Relaxed structures: VPt7

Hydrostatic pressure was applied to VPt7. The atoms and the lattice relaxed at each pressure.

VPt7 (Fm-3m), spin-polarized, relaxed in optPBE-vdW (VASP):
{"group": "Fm-3m", "cell": {"a": 7.934}, "sites": [["Pt", "4b", 0, 0, 0.5], ["Pt", "24d", 0, 0.25, 0.25], ["V", "4a", 0, 0, 0]]}

VPt7 (Fm-3m), at 2 GPa, spin-polarized, relaxed in r2SCAN (VASP):
{"group": "Fm-3m", "cell": {"a": 7.838}, "sites": [["Pt", "4b", 0, 0, 0.5], ["Pt", "24d", 0, 0.25, 0.25], ["V", "4a", 0, 0, 0]]}

VPt7 (Fm-3m), at 2 GPa, spin-polarized, relaxed in PBEsol (VASP):
{"group": "Fm-3m", "cell": {"a": 7.771}, "sites": [["Pt", "4b", 0, 0, 0.5], ["Pt", "24d", 0, 0.25, 0.25], ["V", "4a", 0, 0, 0]]}

VPt7 (Fm-3m), at 2 GPa, spin-polarized, relaxed in optPBE-vdW (VASP):
{"group": "Fm-3m", "cell": {"a": 7.911}, "sites": [["Pt", "4b", 0, 0, 0.5], ["Pt", "24d", 0, 0.25, 0.25], ["V", "4a", 0, 0, 0]]}

VPt7 (Fm-3m), at 4 GPa, spin-polarized, relaxed in r2SCAN (VASP):
{"group": "Fm-3m", "cell": {"a": 7.818}, "sites": [["Pt", "4b", 0, 0, 0.5], ["Pt", "24d", 0, 0.25, 0.25], ["V", "4a", 0, 0, 0]]}

VPt7 (Fm-3m), at 4 GPa, spin-polarized, relaxed in PBEsol (VASP):
{"group": "Fm-3m", "cell": {"a": 7.754}, "sites": [["Pt", "4b", 0, 0, 0.5], ["Pt", "24d", 0, 0.25, 0.25], ["V", "4a", 0, 0, 0]]}

VPt7 (Fm-3m), at 4 GPa, spin-polarized, relaxed in optPBE-vdW (VASP):
{"group": "Fm-3m", "cell": {"a": 7.89}, "sites": [["Pt", "4b", 0, 0, 0.5], ["Pt", "24d", 0, 0.25, 0.25], ["V", "4a", 0, 0, 0]]}

VPt7 (Fm-3m), at 8 GPa, spin-polarized, relaxed in r2SCAN (VASP):
{"group": "Fm-3m", "cell": {"a": 7.782}, "sites": [["Pt", "4b", 0, 0, 0.5], ["Pt", "24d", 0, 0.25, 0.25], ["V", "4a", 0, 0, 0]]}

VPt7 (Fm-3m), at 8 GPa, spin-polarized, relaxed in PBEsol (VASP):
{"group": "Fm-3m", "cell": {"a": 7.721}, "sites": [["Pt", "4b", 0, 0, 0.5], ["Pt", "24d", 0, 0.25, 0.25], ["V", "4a", 0, 0, 0]]}

VPt7 (Fm-3m), at 8 GPa, spin-polarized, relaxed in optPBE-vdW (VASP):
{"group": "Fm-3m", "cell": {"a": 7.849}, "sites": [["Pt", "4b", 0, 0, 0.5], ["Pt", "24d", 0, 0.25, 0.25], ["V", "4a", 0, 0, 0]]}
